Monoclinic Sn2Si5 from first principles

The starting structure is that of Si (Fd-3m), with 2/7 of the Si replaced by Sn in one ordered arrangement.

Method
Structure relaxed by HSE06 in our DFT code. Relaxed separately: r2SCAN (our DFT code) and the machine-learned potential PET-MAD-S 1.6.

Computing times, on virtual CPUs of a shared Intel Xeon server
Method | k-points | One run
HSE06 (our DFT code) | 6×6×3 | 86 s on 6 CPUs
r2SCAN (our DFT code) | 6×6×3 | 2.6 min on 1 CPU
r2SCAN+rVV10 (our DFT code) | 6×6×3 | 92 s on 1 CPU
r2SCAN-L (VASP) | 6×6×3 | not given
HISS (our DFT code) | 3×3×2 | 2.2 min on 1 CPU
PET-MAD-S 1.6 | n/a | under 1 s on 1 CPU
One run is the wall time to compute the 14-atom cell from scratch, at fixed geometry with those k-points, plus any analysis of its bands, orbitals and charges, which differs between methods.

The hardness isn't simulated, but is estimated as 0.151 times the shear modulus, by Teter's empirical rule. In tests on known covalent crystals, that was typically within 20% of the measured hardness, and at times 50% off. It leaves out the hardening of real samples by alloying, dopants and other defects.

Structure
data_Sn2Si5
_symmetry_space_group_name_H-M 'C2/m'
_symmetry_Int_Tables_number 12
_cell_length_a 17.698
_cell_length_b 4.067
_cell_length_c 9.977
_cell_angle_alpha 90
_cell_angle_beta 111.87
_cell_angle_gamma 90
loop_
_atom_site_label
_atom_site_fract_x
_atom_site_fract_y
_atom_site_fract_z
Si1 0.2182 0 0.5207
Si2 0.2156 0 0.7559
Si3 0.6535 0 0.0666
Si4 0.0783 0 0.3668
Si5 0.5107 0 0.3903
Sn1 0.3612 0 0.2023
Sn2 0.0778 0 0.107

Stability
At 0 K, PBEsol in our DFT code finds no imaginary vibration at the zone centre. In HSE06 it is unstable against its elements.

Properties
Property | HSE06 | r2SCAN | PET-MAD-S 1.6
Band gap (eV) | 0.61 | 0.29 | n/a
Formation energy (eV/atom) | 0.114 | 0.113 | 0.115
Volume per atom (Å³) | 23.80 | 23.89 | 23.92
Bulk modulus (GPa) | n/a | n/a | 69
Vickers hardness estimate (GPa) | n/a | n/a | 6.2

In HSE06 the gap is indirect. The hybrid HISS in our DFT code disagrees on the band gap, giving 0.89 eV.